Relaxed structures: ZrSSe

In a sheet of ZrSSe, a fraction x of the Se atoms was replaced by Te. Every composition used one cell of 12 atoms with 4 of these sites, and the atoms and the in-plane lattice relaxed.

A sheet of Zr4S4TeSe3, relaxed in PBEsol (VASP):
12
Lattice="7.4152 0 0 -3.7076 6.4217 0 0 0 16.0628" pbc="T T F"
Te 0 2.141 6.244
Se 3.708 2.157 6.553
Se -1.868 5.343 6.553
Se 1.868 5.343 6.553
Zr 1.873 1.059 8.183
Zr 5.542 1.059 8.183
Zr 0 4.303 8.183
Zr 3.708 4.281 8.183
S 0 0.021 9.548
S -1.836 3.201 9.548
S 1.836 3.201 9.548
S 3.708 0 9.556

A sheet of Zr2S2TeSe, relaxed in PBEsol (VASP):
12
Lattice="7.4432 -0.016 0 -3.7355 6.438 0 0 0 16.0959" pbc="T T F"
Te 0.007 2.136 6.289
Te 1.861 5.347 6.289
Se 3.709 2.14 6.598
Se -1.88 5.367 6.598
Zr 1.883 1.053 8.23
Zr 5.555 1.074 8.238
Zr -0.034 4.301 8.238
Zr 3.737 4.264 8.23
S 7.427 -0.007 9.565
S -1.856 3.212 9.6
S 1.838 3.22 9.565
S -0.002 6.423 9.6

A sheet of Zr4S4Te3Se, relaxed in PBEsol (VASP):
12
Lattice="7.4642 0 0 -3.7321 6.4642 0 0 0 16.1291" pbc="T T F"
Te -0.006 2.158 6.341
Te 3.738 2.158 6.341
Te -1.866 5.38 6.341
Se 1.866 5.387 6.642
Zr 5.598 1.047 8.28
Zr 1.866 1.077 8.291
Zr 0.026 4.325 8.28
Zr 3.706 4.325 8.28
S 0.011 0.007 9.623
S 3.721 0.007 9.623
S -1.866 3.232 9.577
S 1.866 3.219 9.623
